Crystal record: RbK2TeH (P4/mmm)

The starting structure is a calculated one from the Alexandria database (agm001619607).

How was it computed?
Structure relaxed by HSE06 in the program VASP. Also run on that structure: mBJ (VASP). Relaxed separately: r2SCAN (VASP) and the machine-learned potential MACE-MPA-0.

Computing times, on virtual CPUs of a shared Intel Xeon server
Method | k-points | One run
HSE06 (VASP) | 5×5×5 | 6.3 min on 8 CPUs
r2SCAN (VASP) | 5×5×5 | 68 s on 1 CPU
mBJ (VASP) | 5×5×5 | 1.9 min on 1 CPU
LMBJ (VASP) | 5×5×5 | 92 s on 1 CPU
DD-r2SCANH (VASP) | 3×3×3 | 1.8 min on 1 CPU
MACE-MPA-0 | n/a | under 1 s on 1 CPU
One run is the wall time to compute the 5-atom cell from scratch, at fixed geometry with those k-points, plus any analysis of its bands, orbitals and charges, which differs between methods. One run of DD-r2SCANH (VASP) leaves out the run for its permittivity.

Spin-orbit coupling is left out of the properties listed below, though the crystal holds Te.

What does the calculation predict?
Property | Method and value
Band gap (eV) | HSE06 gives 3.52, r2SCAN gives 3.17, mBJ gives 4.05
Formation energy (eV/atom) | HSE06 gives −0.756, r2SCAN gives −0.854, MACE-MPA-0 gives −0.710
Volume per atom (Å³) | HSE06 gives 32.55, r2SCAN gives 32.20, MACE-MPA-0 gives 32.06
Bulk modulus (GPa) | MACE-MPA-0 gives 18
Harmonic-mean electron mass (m_e) | r2SCAN gives 0.456, mBJ gives 0.540
Harmonic-mean hole mass (m_e) | r2SCAN gives 0.92, mBJ gives 1.21
Shear modulus (GPa) | MACE-MPA-0 gives 13
Debye temperature from elasticity (K) | MACE-MPA-0 gives 213

In HSE06 the gap is indirect; the valence edge is mainly Te p. LDA in the program ABINIT disagrees on the volume per atom, giving 29.04 Å³.

What is known of its stability?
At 0 K, PBEsol in the program Quantum ESPRESSO finds no imaginary vibration at the zone centre, though MACE-MPA-0 finds a vibration that is very soft or unstable.

Where are the atoms?
The crystal is tetragonal (P4/mmm). Its primitive cell in fractional coordinates:
a, b, c = 5.425, 5.425, 5.53 Å; α, β, γ = 90°, 90°, 90°
H 0 0 0.5
K 0 0.5 0.5
K 0.5 0 0.5
Rb 0 0 0
Te 0.5 0.5 0

K has 2 H at 2.71 and 4 Te at 3.87 Å; Rb has 2 H at 2.77 and 4 Te at 3.84 Å.